Relaxed structures: Ti2PdCu2Zn2

Films of Ti2PdCu2Zn2 with (10-11) faces were cut to different thicknesses. Each has the bulk's composition, and bare surfaces. Indices refer to the conventional cell of the ordered crystal (R-3m). The in-plane lattice was held at the bulk's, and all atoms relaxed.

The (10-11) surface of Ti2PdCu2Zn2 (R-3m), 3.6 Å film, spin-polarized, relaxed in PBEsol:
7
Lattice="6.5859 -0.0001 0 -1.366 4.016 0 0 0 16.1171" pbc="T T F"
Zn 4.323 3.711 6.583
Ti 1.755 0.597 7.111
Cu 4.192 1.426 8.031
Pd 0 2.24 8.059
Cu 2.394 3.055 8.087
Ti 4.831 3.884 9.006
Zn 2.263 0.77 9.534

The (10-11) surface of Ti2PdCu2Zn2 (R-3m), 3.6 Å film, spin-polarized, relaxed in r2SCAN (doubtful):
7
Lattice="6.6406 0.0068 0 -1.3732 4.0369 0 0 0 16.1171" pbc="T T F"
Zn 4.348 3.731 6.649
Ti 1.806 0.614 7.036
Cu 4.236 1.441 7.996
Pd 0.002 2.253 8.059
Cu 2.409 3.071 8.121
Ti 4.84 3.898 9.081
Zn 2.297 0.781 9.468

The (10-11) surface of Ti2PdCu2Zn2 (R-3m), 7.2 Å film, spin-polarized, relaxed in PBEsol:
14
Lattice="6.5859 -0.0001 0 -1.366 4.016 0 0 0 19.7194" pbc="T T F"
Zn 0.028 0.01 7.137
Ti 2.609 0.888 7.154
Cu 3.052 3.278 7.615
Pd 0.61 2.448 7.783
Cu 4.728 1.608 8.331
Zn 1.601 0.545 9.448
Ti 4.422 3.744 9.78
Ti 2.164 2.976 9.94
Zn -0.235 2.16 10.271
Cu 3.224 1.097 11.389
Pd 0.756 0.257 11.936
Cu 3.534 3.442 12.105
Ti 5.342 1.817 12.565
Zn 1.338 2.695 12.583

The (10-11) surface of Ti2PdCu2Zn2 (R-3m), 10.8 Å film, spin-polarized, relaxed in PBEsol:
21
Lattice="6.5859 -0.0001 0 -1.366 4.016 0 0 0 23.3217" pbc="T T F"
Ti 2.247 0.764 6.764
Zn 4.816 3.879 7.061
Cu 2.598 3.124 7.67
Pd 0.175 2.3 7.803
Cu 4.123 1.403 8.574
Zn 1.697 0.577 9.168
Ti 4.439 3.75 9.695
Ti 2.166 2.977 10.202
Zn -0.273 2.148 10.464
Cu 4.025 1.369 11.084
Pd 1.366 0.465 11.661
Cu 3.927 3.576 12.237
Zn 1.639 2.798 12.858
Ti 5.786 1.968 13.119
Ti 3.513 1.195 13.626
Zn 1.034 0.352 14.154
Cu 3.829 3.543 14.748
Pd 1.191 2.646 15.519
Cu 5.354 1.821 15.651
Zn 3.136 1.067 16.261
Ti 0.485 0.165 16.558

The (10-11) surface of Ti2PdCu2Zn2 (R-3m), 10.8 Å film, spin-polarized, relaxed in r2SCAN (doubtful):
21
Lattice="6.6406 0.0068 0 -1.3732 4.0369 0 0 0 23.3217" pbc="T T F"
Ti 2.178 0.741 6.637
Zn 4.734 3.862 7.061
Pd 0.077 2.278 7.786
Cu 2.512 3.106 7.763
Cu 4.193 1.426 8.526
Zn 1.781 0.606 9.125
Ti 4.505 3.784 9.691
Ti 2.205 3.002 10.302
Zn -0.241 2.17 10.399
Cu 4.095 1.393 11.06
Pd 1.378 0.469 11.661
Cu 3.928 3.588 12.262
Zn 1.624 2.804 12.923
Ti 5.818 1.979 13.02
Ti 3.519 1.197 13.631
Zn 0.975 0.332 14.197
Cu 3.83 3.555 14.796
Pd 1.305 2.696 15.536
Cu 5.511 1.875 15.559
Zn 3.289 1.119 16.261
Ti 0.577 0.196 16.684
